Relaxed structures: GaAlO3

Biaxial strain was applied to GaAlO3 in the (100) plane. Positive strain is tensile. Indices refer to the conventional cell of the ordered crystal (Cm). The atoms and the rest of the lattice relaxed, so that the only stress is the imposed one.

GaAlO3 (Cm), -0.8% biaxial strain in the (100) plane, relaxed in PBEsol (VASP):
{"group": "Cm", "cell": {"a": 12.136, "b": 2.96, "c": 5.692, "beta": 103.57}, "sites": [["Al", "2a", 0.0871, 0, 0.7912], ["Al", "2a", 0.3418, 0, 0.6842], ["Ga", "2a", 0.159, 0.5, 0.3155], ["Ga", "2a", 0.4074, 0.5, 0.2019], ["O", "2a", 0.0035, 0.5, 0.7447], ["O", "2a", 0.1633, 0, 0.0983], ["O", "2a", 0.1752, 0, 0.5756], ["O", "2a", 0.3279, 0.5, 0.4448], ["O", "2a", 0.3376, 0.5, 0.883], ["O", "2a", 0.4972, 0, 0.2609]]}

GaAlO3 (Cm), -1.6% biaxial strain in the (100) plane, relaxed in PBEsol (VASP):
{"group": "Cm", "cell": {"a": 12.231, "b": 2.936, "c": 5.646, "beta": 103.22}, "sites": [["Al", "2a", 0.0861, 0, 0.7899], ["Al", "2a", 0.3414, 0, 0.6843], ["Ga", "2a", 0.1594, 0.5, 0.3153], ["Ga", "2a", 0.4088, 0.5, 0.2033], ["O", "2a", 0.0023, 0.5, 0.7439], ["O", "2a", 0.1631, 0, 0.0963], ["O", "2a", 0.1754, 0, 0.5762], ["O", "2a", 0.3276, 0.5, 0.4441], ["O", "2a", 0.3373, 0.5, 0.8848], ["O", "2a", 0.4986, 0, 0.2618]]}

GaAlO3 (Cm), -2.4% biaxial strain in the (100) plane, relaxed in PBEsol (VASP):
{"group": "Cm", "cell": {"a": 12.326, "b": 2.912, "c": 5.6, "beta": 102.87}, "sites": [["Al", "2a", 0.159, 0.5, 0.3154], ["Al", "2a", 0.415, 0.5, 0.2113], ["Ga", "2a", 0.0899, 0, 0.7953], ["Ga", "2a", 0.3402, 0, 0.685], ["O", "2a", 0.1629, 0, 0.1131], ["O", "2a", 0.1727, 0, 0.5565], ["O", "2a", 0.3244, 0.5, 0.4233], ["O", "2a", 0.337, 0.5, 0.9059], ["O", "2a", 0.499, 0, 0.2567], ["O", "2a", 0.5, 0, 0.7374]]}

GaAlO3 (Cm), -2.4% biaxial strain in the (100) plane, other dimensions held, relaxed in PBEsol (VASP):
{"group": "Cm", "cell": {"a": 12.021, "b": 2.912, "c": 5.6, "beta": 103.59}, "sites": [["Al", "2a", 0.0871, 0, 0.7902], ["Al", "2a", 0.3408, 0, 0.6851], ["Ga", "2a", 0.1599, 0.5, 0.3141], ["Ga", "2a", 0.4072, 0.5, 0.2027], ["O", "2a", 0.0021, 0.5, 0.7465], ["O", "2a", 0.1672, 0, 0.0962], ["O", "2a", 0.1746, 0, 0.5734], ["O", "2a", 0.3287, 0.5, 0.4471], ["O", "2a", 0.3339, 0.5, 0.8844], ["O", "2a", 0.4986, 0, 0.2605]]}
